Relaxed structures: Zr3Nb2CN4

In Zr3Nb2CN4, one Nb atom in 6 (next to 3 C and 3 N) was replaced by Ti, Hf or W. All runs used one cell of 30 atoms, in which the atoms and the lattice relaxed.

Zr3Nb2CN4 (Cm), relaxed in r2SCAN:
{"group": "Cm", "cell": {"a": 5.562, "b": 3.21, "c": 13.183, "beta": 98.14}, "sites": [["C", "2a", 0.0011, 0, 0.0032], ["N", "2a", 0.0982, 0.5, 0.795], ["N", "2a", 0.2012, 0, 0.6032], ["N", "2a", 0.3001, 0.5, 0.4005], ["N", "2a", 0.3997, 0, 0.1991], ["Nb", "2a", 0.1994, 0.5, 0.0979], ["Nb", "2a", 0.3992, 0.5, 0.6973], ["Zr", "2a", 0.0017, 0.5, 0.5051], ["Zr", "2a", 0.0991, 0, 0.2976], ["Zr", "2a", 0.3002, 0, 0.901]]}

Zr3Nb2CN4 (Cm), relaxed in PBEsol:
{"group": "Cm", "cell": {"a": 5.519, "b": 3.185, "c": 13.088, "beta": 98.14}, "sites": [["C", "2a", 0.0012, 0, 0.0034], ["N", "2a", 0.0982, 0.5, 0.7949], ["N", "2a", 0.2014, 0, 0.6039], ["N", "2a", 0.3002, 0.5, 0.4007], ["N", "2a", 0.3993, 0, 0.1979], ["Nb", "2a", 0.1995, 0.5, 0.0986], ["Nb", "2a", 0.3995, 0.5, 0.698], ["Zr", "2a", 0.0014, 0.5, 0.5044], ["Zr", "2a", 0.0993, 0, 0.2978], ["Zr", "2a", 0.3, 0, 0.9003]]}

Zr3Nb2CN4 (Cm), relaxed in r2SCAN+SOC:
{"group": "Cm", "cell": {"a": 5.562, "b": 3.21, "c": 13.182, "beta": 98.15}, "sites": [["C", "2a", 0.4989, 0.5, 0.9968], ["N", "2a", 0.1003, 0.5, 0.8009], ["N", "2a", 0.1999, 0, 0.5995], ["N", "2a", 0.2988, 0.5, 0.3968], ["N", "2a", 0.4018, 0, 0.2049], ["Nb", "2a", 0.1008, 0, 0.3027], ["Nb", "2a", 0.3006, 0, 0.9021], ["Zr", "2a", 0.1998, 0.5, 0.099], ["Zr", "2a", 0.4009, 0.5, 0.7024], ["Zr", "2a", 0.4983, 0, 0.4949]]}

Ti substituting for Nb (next to 3 C and 3 N) in Zr3Nb2CN4 (Cm), 1 in 6, relaxed in r2SCAN:
30
Lattice="-4.8089 -2.7764 0.0002 4.8091 -2.7767 -0.0001 1.6026 0.9253 13.0114" pbc="T T T"
C -4.789 -2.765 0.063
C -1.623 -2.765 0.062
C 1.603 -2.799 0.062
Nb 0 -1.851 1.286
Nb 3.206 -1.851 1.286
Ti -3.204 -1.85 1.273
N 0.042 -3.726 2.568
N -1.646 -0.95 2.568
N 1.604 -0.878 2.568
Zr -1.607 -2.775 3.853
Zr 1.602 -2.781 3.853
Zr 0.002 0.001 3.851
N -3.205 -1.85 5.206
N -0.002 -1.851 5.199
N 3.205 -1.853 5.199
Zr -0.002 -3.701 6.568
Zr -1.599 -0.923 6.571
Zr 1.603 -0.928 6.568
N -1.605 -2.769 7.846
N 1.609 -2.782 7.846
N -0.004 -0.002 7.848
Nb -3.215 -1.856 9.075
Nb 0.009 -1.858 9.079
Nb 3.204 -1.84 9.079
N -1.604 -0.926 10.342
N 0 -3.702 10.36
N 1.603 -0.925 10.36
Zr -1.603 -2.773 11.738
Zr 1.606 -2.779 11.738
Zr -0.004 -0.002 11.737

Ti substituting for Nb (next to 3 C and 3 N) in Zr3Nb2CN4 (Cm), 1 in 6, relaxed in PBEsol:
30
Lattice="-4.7698 -2.7538 -0.0013 4.7705 -2.755 0.0006 1.5925 0.9194 12.9239" pbc="T T T"
C 1.59 -2.776 0.064
C -4.751 -2.743 0.064
C -1.608 -2.744 0.064
Ti -3.179 -1.836 1.272
Nb 0.001 -1.836 1.282
Nb 3.181 -1.837 1.283
N 0.039 -3.694 2.536
N -1.628 -0.94 2.535
N 1.591 -0.874 2.537
Zr -1.591 -2.753 3.83
Zr 1.591 -2.757 3.83
Zr 0.003 0.002 3.832
N -3.177 -1.834 5.171
N 0 -1.836 5.167
N 3.18 -1.837 5.168
Zr 0 -3.671 6.513
Zr -1.587 -0.916 6.516
Zr 1.591 -0.92 6.514
N 1.596 -2.758 7.804
N -1.59 -2.748 7.803
N -0.002 -0.001 7.803
Nb -3.187 -1.84 9.022
Nb 0.01 -1.839 9.027
Nb 3.182 -1.827 9.028
N 0.004 -3.671 10.286
N -1.588 -0.917 10.272
N 1.593 -0.916 10.287
Zr -1.587 -2.75 11.65
Zr 0 0 11.65
Zr 1.596 -2.755 11.65

Ti substituting for Nb (next to 3 C and 3 N) in Zr3Nb2CN4 (Cm), 1 in 6, relaxed in r2SCAN+SOC:
30
Lattice="-4.8086 -2.7762 -0.0002 4.8089 -2.7768 0.0001 1.6033 0.9257 13.0116" pbc="T T T"
C -4.789 -2.765 0.063
C -1.623 -2.765 0.062
C 1.603 -2.8 0.062
Ti -3.204 -1.85 1.272
Nb 0.001 -1.852 1.286
Nb 3.206 -1.85 1.286
N 0.042 -3.726 2.568
N -1.645 -0.95 2.567
N 1.603 -0.878 2.568
Zr -1.606 -2.775 3.852
Zr 1.602 -2.78 3.852
Zr 0.003 0.002 3.852
N -0.001 -1.851 5.199
N 3.205 -1.852 5.199
N -3.204 -1.85 5.206
Zr -0.001 -3.701 6.568
Zr -1.599 -0.923 6.571
Zr 1.603 -0.928 6.568
N -1.604 -2.768 7.847
N 1.61 -2.782 7.847
N -0.004 -0.002 7.848
Nb -3.216 -1.857 9.075
Nb 0.01 -1.857 9.079
Nb 3.206 -1.84 9.079
N -1.603 -0.926 10.342
N 0.001 -3.702 10.361
N 1.604 -0.925 10.361
Zr -1.602 -2.772 11.738
Zr 1.607 -2.778 11.738
Zr -0.003 -0.002 11.737

Hf substituting for Nb (next to 3 C and 3 N) in Zr3Nb2CN4 (Cm), 1 in 6, relaxed in r2SCAN:
30
Lattice="-4.8251 -2.7858 -0.0012 4.826 -2.7873 0.0006 1.6108 0.93 13.0783" pbc="T T T"
C -1.602 -2.79 0.022
C 1.609 -2.78 0.022
C -0.006 -0.004 0.025
Hf -3.216 -1.856 1.31
Nb 0.002 -1.859 1.268
Nb 3.217 -1.856 1.269
N 0.024 -3.727 2.614
N -1.632 -0.942 2.614
N 1.61 -0.903 2.615
Zr -1.597 -2.792 3.913
Zr 1.609 -2.774 3.914
Zr -0.009 -0.005 3.912
N -0.001 -1.857 5.248
N 3.217 -1.86 5.249
N -3.213 -1.855 5.252
Zr -0.002 -3.714 6.606
Zr -1.602 -0.925 6.614
Zr 1.609 -0.932 6.607
N -1.61 -2.772 7.888
N 1.621 -2.795 7.889
N -0.007 -0.004 7.893
Nb -3.233 -1.867 9.111
Nb 0.02 -1.87 9.12
Nb 3.217 -1.835 9.121
N 0.005 -3.714 10.398
N -1.608 -0.928 10.356
N 1.612 -0.926 10.398
Zr -1.606 -2.78 11.766
Zr 1.616 -2.788 11.767
Zr -0.002 -0.001 11.764

Hf substituting for Nb (next to 3 C and 3 N) in Zr3Nb2CN4 (Cm), 1 in 6, relaxed in PBEsol:
30
Lattice="-4.7882 -2.7645 -0.0016 4.7893 -2.7663 0.0008 1.5993 0.9234 12.9837" pbc="T T T"
C -1.585 -2.772 0.023
C 1.597 -2.753 0.024
C -0.011 -0.006 0.026
Hf -3.192 -1.843 1.303
Nb 0.002 -1.844 1.268
Nb 3.193 -1.843 1.268
N 0.015 -3.694 2.584
N -1.61 -0.929 2.583
N 1.598 -0.906 2.585
Zr -1.586 -2.77 3.886
Zr 1.597 -2.755 3.887
Zr -0.006 -0.004 3.887
N -3.189 -1.841 5.216
N 0 -1.843 5.213
N 3.193 -1.845 5.214
Zr 0 -3.685 6.551
Zr -1.591 -0.918 6.556
Zr 1.598 -0.924 6.552
N -1.596 -2.755 7.841
N 1.605 -2.771 7.842
N -0.003 -0.002 7.842
Nb -3.203 -1.849 9.055
Nb 0.015 -1.85 9.062
Nb 3.195 -1.828 9.063
N 0.005 -3.686 10.317
N -1.594 -0.92 10.284
N 1.6 -0.919 10.318
Zr -1.593 -2.758 11.671
Zr 1.604 -2.767 11.672
Zr -0.002 -0.001 11.671

Hf substituting for Nb (next to 3 C and 3 N) in Zr3Nb2CN4 (Cm), 1 in 6, relaxed in r2SCAN+SOC:
30
Lattice="-4.8252 -2.7858 -0.0013 4.826 -2.7871 0.0006 1.611 0.9301 13.0778" pbc="T T T"
C -1.602 -2.79 0.022
C 1.609 -2.78 0.023
C -0.006 -0.003 0.025
Hf -3.216 -1.857 1.31
Nb 0.002 -1.859 1.269
Nb 3.217 -1.856 1.269
N 0.025 -3.727 2.614
N -1.633 -0.943 2.614
N 1.611 -0.902 2.614
Zr -1.597 -2.792 3.912
Zr 1.609 -2.774 3.913
Zr -0.009 -0.005 3.912
N -0.002 -1.856 5.248
N 3.218 -1.86 5.248
N -3.213 -1.855 5.251
Zr -0.002 -3.713 6.606
Zr -1.602 -0.925 6.613
Zr 1.609 -0.932 6.606
N -1.61 -2.772 7.889
N 1.621 -2.795 7.889
N -0.007 -0.004 7.891
Nb -3.234 -1.867 9.111
Nb 0.02 -1.869 9.12
Nb 3.218 -1.836 9.121
N 0.005 -3.714 10.398
N -1.608 -0.928 10.356
N 1.612 -0.926 10.398
Zr -1.606 -2.78 11.766
Zr 1.616 -2.788 11.767
Zr -0.002 -0.001 11.765

W substituting for Nb (next to 3 C and 3 N) in Zr3Nb2CN4 (Cm), 1 in 6, relaxed in r2SCAN:
30
Lattice="-4.802 -2.7724 0 4.8008 -2.7703 0 1.6006 0.9241 13.081" pbc="T T T"
C -4.79 -2.765 0.066
C -1.616 -2.765 0.07
C 1.598 -2.787 0.07
W -3.208 -1.852 1.162
Nb 0 -1.845 1.308
Nb 3.203 -1.847 1.308
N 0.022 -3.709 2.584
N -1.622 -0.937 2.584
N 1.6 -0.897 2.584
Zr -1.614 -2.755 3.898
Zr 1.608 -2.791 3.898
Zr 0.009 0.005 3.902
N -3.213 -1.855 5.238
N 0.016 -1.855 5.219
N 3.202 -1.829 5.219
Zr -1.602 -0.925 6.549
Zr 0.002 -3.694 6.587
Zr 1.603 -0.922 6.587
N -1.599 -2.842 7.896
N 1.54 -2.734 7.896
N 0.059 0.034 7.893
Nb 3.201 -2.017 9.127
Nb -3.054 -1.763 9.125
Nb -0.148 -1.762 9.127
N -0.004 -3.697 10.368
N 1.597 -0.925 10.368
N -1.601 -0.924 10.536
Zr -1.603 -2.788 11.806
Zr 1.584 -2.765 11.806
Zr 0.012 0.007 11.813

W substituting for Nb (next to 3 C and 3 N) in Zr3Nb2CN4 (Cm), 1 in 6, relaxed in r2SCAN+SOC:
30
Lattice="-4.8036 -2.7734 -0.0019 4.8018 -2.7702 0.0009 1.6051 0.9267 13.0821" pbc="T T T"
C -4.789 -2.765 0.066
C -1.615 -2.765 0.069
C 1.6 -2.786 0.07
W -3.205 -1.851 1.164
Nb 0.001 -1.847 1.307
Nb 3.203 -1.846 1.308
N 0.024 -3.709 2.584
N -1.621 -0.936 2.584
N 1.602 -0.895 2.585
Zr -1.614 -2.756 3.898
Zr 1.608 -2.79 3.899
Zr 0.01 0.006 3.899
N -3.216 -1.857 5.235
N 0.016 -1.855 5.218
N 3.203 -1.829 5.219
Zr -1.602 -0.925 6.546
Zr 0.001 -3.697 6.586
Zr 1.6 -0.921 6.587
N -1.602 -2.841 7.892
N 1.54 -2.737 7.893
N 0.059 0.034 7.898
Nb 3.198 -2.018 9.125
Nb -3.046 -1.759 9.13
Nb -0.151 -1.765 9.124
N 0.002 -3.694 10.368
N 1.604 -0.922 10.369
N -1.593 -0.92 10.539
Zr -1.597 -2.784 11.807
Zr 1.592 -2.761 11.808
Zr 0.019 0.011 11.814
